Relaxed structures: Pt6AgAu

Biaxial strain was applied to Pt6AgAu in the (001) plane. Positive strain is tensile. The atoms and the rest of the lattice relaxed, so that the only stress is the imposed one.

Pt6AgAu (P4/mmm), relaxed in r2SCAN (VASP):
{"group": "P4/mmm", "cell": {"a": 3.986, "c": 7.924}, "sites": [["Ag", "1b", 0, 0, 0.5], ["Au", "1a", 0, 0, 0], ["Pt", "1c", 0.5, 0.5, 0], ["Pt", "1d", 0.5, 0.5, 0.5], ["Pt", "4i", 0, 0.5, 0.2515]]}

Pt6AgAu (P4/mmm), relaxed in PBEsol (GPAW):
{"group": "P4/mmm", "cell": {"a": 3.957, "c": 7.884}, "sites": [["Ag", "1b", 0, 0, 0.5], ["Au", "1a", 0, 0, 0], ["Pt", "1c", 0.5, 0.5, 0], ["Pt", "1d", 0.5, 0.5, 0.5], ["Pt", "4i", 0, 0.5, 0.2522]]}

Pt6AgAu (P4/mmm), relaxed in LDA (VASP):
{"group": "P4/mmm", "cell": {"a": 3.932, "c": 7.836}, "sites": [["Ag", "1b", 0, 0, 0.5], ["Au", "1a", 0, 0, 0], ["Pt", "1c", 0.5, 0.5, 0], ["Pt", "1d", 0.5, 0.5, 0.5], ["Pt", "4i", 0, 0.5, 0.2519]]}

Pt6AgAu (P4/mmm), relaxed in r2SCAN-L (VASP):
{"group": "P4/mmm", "cell": {"a": 4.019, "c": 7.985}, "sites": [["Ag", "1b", 0, 0, 0.5], ["Au", "1a", 0, 0, 0], ["Pt", "1c", 0.5, 0.5, 0], ["Pt", "1d", 0.5, 0.5, 0.5], ["Pt", "4i", 0, 0.5, 0.2516]]}

Pt6AgAu (P4/mmm), -3% biaxial strain in the (001) plane, relaxed in r2SCAN (VASP):
{"group": "P4/mmm", "cell": {"a": 3.867, "c": 8.266}, "sites": [["Ag", "1b", 0, 0, 0.5], ["Au", "1a", 0, 0, 0], ["Pt", "1c", 0.5, 0.5, 0], ["Pt", "1d", 0.5, 0.5, 0.5], ["Pt", "4i", 0, 0.5, 0.2519]]}

Pt6AgAu (P4/mmm), -3% biaxial strain in the (001) plane, relaxed in PBEsol (GPAW):
{"group": "P4/mmm", "cell": {"a": 3.839, "c": 8.215}, "sites": [["Ag", "1b", 0, 0, 0.5], ["Au", "1a", 0, 0, 0], ["Pt", "1c", 0.5, 0.5, 0], ["Pt", "1d", 0.5, 0.5, 0.5], ["Pt", "4i", 0, 0.5, 0.2525]]}

Pt6AgAu (P4/mmm), -3% biaxial strain in the (001) plane, relaxed in r2SCAN-L (VASP):
{"group": "P4/mmm", "cell": {"a": 3.899, "c": 8.332}, "sites": [["Ag", "1b", 0, 0, 0.5], ["Au", "1a", 0, 0, 0], ["Pt", "1c", 0.5, 0.5, 0], ["Pt", "1d", 0.5, 0.5, 0.5], ["Pt", "4i", 0, 0.5, 0.252]]}

Pt6AgAu (P4/mmm), -1.5% biaxial strain in the (001) plane, relaxed in r2SCAN (VASP):
{"group": "P4/mmm", "cell": {"a": 3.927, "c": 8.092}, "sites": [["Ag", "1b", 0, 0, 0.5], ["Au", "1a", 0, 0, 0], ["Pt", "1c", 0.5, 0.5, 0], ["Pt", "1d", 0.5, 0.5, 0.5], ["Pt", "4i", 0, 0.5, 0.2517]]}

Pt6AgAu (P4/mmm), -1.5% biaxial strain in the (001) plane, relaxed in PBEsol (GPAW):
{"group": "P4/mmm", "cell": {"a": 3.898, "c": 8.049}, "sites": [["Ag", "1b", 0, 0, 0.5], ["Au", "1a", 0, 0, 0], ["Pt", "1c", 0.5, 0.5, 0], ["Pt", "1d", 0.5, 0.5, 0.5], ["Pt", "4i", 0, 0.5, 0.2523]]}

Pt6AgAu (P4/mmm), -1.5% biaxial strain in the (001) plane, relaxed in r2SCAN-L (VASP):
{"group": "P4/mmm", "cell": {"a": 3.959, "c": 8.155}, "sites": [["Ag", "1b", 0, 0, 0.5], ["Au", "1a", 0, 0, 0], ["Pt", "1c", 0.5, 0.5, 0], ["Pt", "1d", 0.5, 0.5, 0.5], ["Pt", "4i", 0, 0.5, 0.2517]]}

Pt6AgAu (P4/mmm), +1.5% biaxial strain in the (001) plane, relaxed in r2SCAN (VASP):
{"group": "P4/mmm", "cell": {"a": 4.046, "c": 7.759}, "sites": [["Ag", "1b", 0, 0, 0.5], ["Au", "1a", 0, 0, 0], ["Pt", "1c", 0.5, 0.5, 0], ["Pt", "1d", 0.5, 0.5, 0.5], ["Pt", "4i", 0, 0.5, 0.2514]]}

Pt6AgAu (P4/mmm), +1.5% biaxial strain in the (001) plane, relaxed in PBEsol (GPAW):
{"group": "P4/mmm", "cell": {"a": 4.017, "c": 7.717}, "sites": [["Ag", "1b", 0, 0, 0.5], ["Au", "1a", 0, 0, 0], ["Pt", "1c", 0.5, 0.5, 0], ["Pt", "1d", 0.5, 0.5, 0.5], ["Pt", "4i", 0, 0.5, 0.2522]]}

Pt6AgAu (P4/mmm), +1.5% biaxial strain in the (001) plane, relaxed in r2SCAN-L (VASP):
{"group": "P4/mmm", "cell": {"a": 4.08, "c": 7.816}, "sites": [["Ag", "1b", 0, 0, 0.5], ["Au", "1a", 0, 0, 0], ["Pt", "1c", 0.5, 0.5, 0], ["Pt", "1d", 0.5, 0.5, 0.5], ["Pt", "4i", 0, 0.5, 0.2515]]}

Pt6AgAu (P4/mmm), +3% biaxial strain in the (001) plane, relaxed in r2SCAN (VASP):
{"group": "P4/mmm", "cell": {"a": 4.106, "c": 7.592}, "sites": [["Ag", "1b", 0, 0, 0.5], ["Au", "1a", 0, 0, 0], ["Pt", "1c", 0.5, 0.5, 0], ["Pt", "1d", 0.5, 0.5, 0.5], ["Pt", "4i", 0, 0.5, 0.2513]]}

Pt6AgAu (P4/mmm), +3% biaxial strain in the (001) plane, relaxed in PBEsol (GPAW):
{"group": "P4/mmm", "cell": {"a": 4.076, "c": 7.55}, "sites": [["Ag", "1b", 0, 0, 0.5], ["Au", "1a", 0, 0, 0], ["Pt", "1c", 0.5, 0.5, 0], ["Pt", "1d", 0.5, 0.5, 0.5], ["Pt", "4i", 0, 0.5, 0.2521]]}

Pt6AgAu (P4/mmm), +3% biaxial strain in the (001) plane, relaxed in LDA (VASP):
{"group": "P4/mmm", "cell": {"a": 4.05, "c": 7.504}, "sites": [["Ag", "1b", 0, 0, 0.5], ["Au", "1a", 0, 0, 0], ["Pt", "1c", 0.5, 0.5, 0], ["Pt", "1d", 0.5, 0.5, 0.5], ["Pt", "4i", 0, 0.5, 0.2518]]}

Pt6AgAu (P4/mmm), +3% biaxial strain in the (001) plane, relaxed in r2SCAN-L (VASP):
{"group": "P4/mmm", "cell": {"a": 4.14, "c": 7.648}, "sites": [["Ag", "1b", 0, 0, 0.5], ["Au", "1a", 0, 0, 0], ["Pt", "1c", 0.5, 0.5, 0], ["Pt", "1d", 0.5, 0.5, 0.5], ["Pt", "4i", 0, 0.5, 0.2514]]}

Pt6AgAu (P4/mmm), +3% biaxial strain in the (001) plane, other dimensions held, relaxed in r2SCAN (VASP):
{"group": "P4/mmm", "cell": {"a": 4.106, "c": 7.924}, "sites": [["Ag", "1b", 0, 0, 0.5], ["Au", "1a", 0, 0, 0], ["Pt", "1c", 0.5, 0.5, 0], ["Pt", "1d", 0.5, 0.5, 0.5], ["Pt", "4i", 0, 0.5, 0.251]]}

Pt6AgAu (P4/mmm), +3% biaxial strain in the (001) plane, other dimensions held, relaxed in PBEsol (GPAW):
{"group": "P4/mmm", "cell": {"a": 4.076, "c": 7.884}, "sites": [["Ag", "1b", 0, 0, 0.5], ["Au", "1a", 0, 0, 0], ["Pt", "1c", 0.5, 0.5, 0], ["Pt", "1d", 0.5, 0.5, 0.5], ["Pt", "4i", 0, 0.5, 0.2518]]}

Pt6AgAu (P4/mmm), +3% biaxial strain in the (001) plane, other dimensions held, relaxed in r2SCAN-L (VASP):
{"group": "P4/mmm", "cell": {"a": 4.14, "c": 7.984}, "sites": [["Ag", "1b", 0, 0, 0.5], ["Au", "1a", 0, 0, 0], ["Pt", "1c", 0.5, 0.5, 0], ["Pt", "1d", 0.5, 0.5, 0.5], ["Pt", "4i", 0, 0.5, 0.2511]]}
